Relaxed structures: WMoTe4

One point defect at a time was put into WMoTe4: Mo vacancy; Te-on-Mo antisite; Te vacancy (next to 3 Mo). The perfect cell has 24 atoms. Its lattice was held, and the atoms relaxed.

A neutral Te-on-Mo antisite in WMoTe4 (P-6m2), 24-atom cell, relaxed in rev-vdW-DF2 (VASP):
{"group": "Amm2", "cell": {"a": 14.107, "b": 7.07, "c": 12.245}, "sites": [["Mo", "2a", 0, 0, 0.7014], ["Mo", "4d", 0, 0.1988, 0.9215], ["Te", "2a", 0, 0, 0.1151], ["Te", "4c", 0.1124, 0, 0.5125], ["Te", "4c", 0.1658, 0, 0.9717], ["Te", "4c", 0.3682, 0, 0.6712], ["Te", "4c", 0.3715, 0, 0.1697], ["Te", "8f", 0.1352, 0.2486, 0.7634], ["Te", "8f", 0.3727, 0.246, 0.4201], ["W", "2b", 0.5, 0, 0.0029], ["W", "2b", 0.5, 0, 0.5077], ["W", "4e", 0.5, 0.2476, 0.7521]]}
